Relaxed structures: Co3Ag2Cu3

In Co3Ag2Cu3, every Cu atom was replaced by Ni or Ru. Each began in the structure of Co3Ag2Cu3, and the atoms and the lattice relaxed within its symmetry.

Co3Ag2Cu3 (P3m1), spin-polarized, relaxed in r2SCAN+rVV10:
{"group": "P3m1", "cell": {"a": 2.61, "c": 17.173}, "sites": [["Ag", "1a", 0, 0, 0.7364], ["Ag", "1c", "2/3", "1/3", 0.8864], ["Co", "1a", 0, 0, 0.4848], ["Co", "1b", "1/3", "2/3", 0.1374], ["Co", "1c", "2/3", "1/3", 0.3755], ["Cu", "1a", 0, 0, 0.0196], ["Cu", "1a", 0, 0, 0.2566], ["Cu", "1b", "1/3", "2/3", 0.6032]]}

Co3Ag2Cu3 (P3m1), spin-polarized, relaxed in HSE06:
{"group": "P3m1", "cell": {"a": 2.693, "c": 17.431}, "sites": [["Ag", "1a", 0, 0, 0.7373], ["Ag", "1c", "2/3", "1/3", 0.8844], ["Co", "1a", 0, 0, 0.4885], ["Co", "1b", "1/3", "2/3", 0.1356], ["Co", "1c", "2/3", "1/3", 0.3753], ["Cu", "1a", 0, 0, 0.0169], ["Cu", "1a", 0, 0, 0.2563], ["Cu", "1b", "1/3", "2/3", 0.6056]]}

Co3Ag2Ni3 (P3m1), spin-polarized, relaxed in PBEsol:
{"group": "P3m1", "cell": {"a": 2.583, "c": 16.722}, "sites": [["Ag", "1a", 0, 0, 0.7363], ["Ag", "1c", "2/3", "1/3", 0.8891], ["Co", "1a", 0, 0, 0.4851], ["Co", "1b", "1/3", "2/3", 0.138], ["Co", "1c", "2/3", "1/3", 0.3715], ["Ni", "1a", 0, 0, 0.025], ["Ni", "1a", 0, 0, 0.2543], ["Ni", "1b", "1/3", "2/3", 0.6007]]}

Co3Ag2Ni3 (P3m1), spin-polarized, relaxed in r2SCAN+rVV10:
{"group": "P3m1", "cell": {"a": 2.592, "c": 16.829}, "sites": [["Ag", "1a", 0, 0, 0.7361], ["Ag", "1c", "2/3", "1/3", 0.8889], ["Co", "1a", 0, 0, 0.4857], ["Co", "1b", "1/3", "2/3", 0.1379], ["Co", "1c", "2/3", "1/3", 0.372], ["Ni", "1a", 0, 0, 0.0249], ["Ni", "1a", 0, 0, 0.2543], ["Ni", "1b", "1/3", "2/3", 0.6004]]}

Co3Ag2Ni3 (P3m1), spin-polarized, relaxed in HSE06:
{"group": "P3m1", "cell": {"a": 2.673, "c": 17.241}, "sites": [["Ag", "1a", 0, 0, 0.7368], ["Ag", "1c", "2/3", "1/3", 0.8858], ["Co", "1a", 0, 0, 0.4871], ["Co", "1b", "1/3", "2/3", 0.1379], ["Co", "1c", "2/3", "1/3", 0.371], ["Ni", "1a", 0, 0, 0.0223], ["Ni", "1a", 0, 0, 0.256], ["Ni", "1b", "1/3", "2/3", 0.6032]]}

Co3Ag2Ru3 (P3m1), spin-polarized, not the ground state, relaxed in PBEsol:
{"group": "P3m1", "cell": {"a": 2.647, "c": 17.264}, "sites": [["Ag", "1a", 0, 0, 0.7396], ["Ag", "1c", "2/3", "1/3", 0.8842], ["Co", "1a", 0, 0, 0.4844], ["Co", "1b", "1/3", "2/3", 0.138], ["Co", "1c", "2/3", "1/3", 0.3739], ["Ru", "1a", 0, 0, 0.0254], ["Ru", "1a", 0, 0, 0.2557], ["Ru", "1b", "1/3", "2/3", 0.5988]]}

Co3Ag2Ru3 (P3m1), spin-polarized, not the ground state, relaxed in r2SCAN+rVV10:
{"group": "P3m1", "cell": {"a": 2.661, "c": 17.509}, "sites": [["Ag", "1a", 0, 0, 0.741], ["Ag", "1c", "2/3", "1/3", 0.884], ["Co", "1a", 0, 0, 0.4836], ["Co", "1b", "1/3", "2/3", 0.137], ["Co", "1c", "2/3", "1/3", 0.3746], ["Ru", "1a", 0, 0, 0.0243], ["Ru", "1a", 0, 0, 0.2545], ["Ru", "1b", "1/3", "2/3", 0.601]]}

Co3Ag2Ru3 (P3m1), spin-polarized, not the ground state, relaxed in HSE06 (doubtful):
{"group": "P3m1", "cell": {"a": 2.714, "c": 17.707}, "sites": [["Ag", "1a", 0, 0, 0.7404], ["Ag", "1c", "2/3", "1/3", 0.8826], ["Co", "1a", 0, 0, 0.4849], ["Co", "1b", "1/3", "2/3", 0.1356], ["Co", "1c", "2/3", "1/3", 0.3767], ["Ru", "1a", 0, 0, 0.0214], ["Ru", "1a", 0, 0, 0.2562], ["Ru", "1b", "1/3", "2/3", 0.6022]]}

Co3Ag2Ru3 (P3m1), spin-polarized, not the ground state, relaxed in HSE12s (doubtful):
{"group": "P3m1", "cell": {"a": 2.745, "c": 18.147}, "sites": [["Ag", "1a", 0, 0, 0.7421], ["Ag", "1c", "2/3", "1/3", 0.8807], ["Co", "1a", 0, 0, 0.4889], ["Co", "1b", "1/3", "2/3", 0.1305], ["Co", "1c", "2/3", "1/3", 0.3795], ["Ru", "1a", 0, 0, 0.0169], ["Ru", "1a", 0, 0, 0.2549], ["Ru", "1b", "1/3", "2/3", 0.6065]]}

Co3Ag2Ru3 (P3m1), held on the lattice of Co3Ag2Cu3, spin-polarized, relaxed in r2SCAN:
{"group": "P3m1", "cell": {"a": 2.62, "c": 17.286}, "sites": [["Ag", "1a", 0, 0, 0.7415], ["Ag", "1c", "2/3", "1/3", 0.8831], ["Co", "1a", 0, 0, 0.4844], ["Co", "1b", "1/3", "2/3", 0.1366], ["Co", "1c", "2/3", "1/3", 0.3749], ["Ru", "1a", 0, 0, 0.0231], ["Ru", "1a", 0, 0, 0.2546], ["Ru", "1b", "1/3", "2/3", 0.6018]]}

Co3Ag2Ru3 (P3m1), held on the lattice of Co3Ag2Cu3, spin-polarized, relaxed in PBEsol (doubtful):
{"group": "P3m1", "cell": {"a": 2.607, "c": 16.957}, "sites": [["Ag", "1a", 0, 0, 0.7405], ["Ag", "1c", "2/3", "1/3", 0.8829], ["Co", "1a", 0, 0, 0.485], ["Co", "1b", "1/3", "2/3", 0.1375], ["Co", "1c", "2/3", "1/3", 0.3744], ["Ru", "1a", 0, 0, 0.0233], ["Ru", "1a", 0, 0, 0.256], ["Ru", "1b", "1/3", "2/3", 0.6004]]}

Co3Ag2Ru3 (P3m1), held on the lattice of Co3Ag2Cu3, spin-polarized, relaxed in r2SCAN+rVV10:
{"group": "P3m1", "cell": {"a": 2.61, "c": 17.173}, "sites": [["Ag", "1a", 0, 0, 0.7417], ["Ag", "1c", "2/3", "1/3", 0.8827], ["Co", "1a", 0, 0, 0.4848], ["Co", "1b", "1/3", "2/3", 0.1364], ["Co", "1c", "2/3", "1/3", 0.3751], ["Ru", "1a", 0, 0, 0.0224], ["Ru", "1a", 0, 0, 0.2546], ["Ru", "1b", "1/3", "2/3", 0.6022]]}

Co3Ag2Ru3 (P3m1), held on the lattice of Co3Ag2Cu3, spin-polarized, relaxed in HSE12s (doubtful):
{"group": "P3m1", "cell": {"a": 2.723, "c": 17.644}, "sites": [["Ag", "1a", 0, 0, 0.7425], ["Ag", "1c", "2/3", "1/3", 0.8797], ["Co", "1a", 0, 0, 0.4894], ["Co", "1b", "1/3", "2/3", 0.1302], ["Co", "1c", "2/3", "1/3", 0.3802], ["Ru", "1a", 0, 0, 0.0152], ["Ru", "1a", 0, 0, 0.2551], ["Ru", "1b", "1/3", "2/3", 0.6076]]}
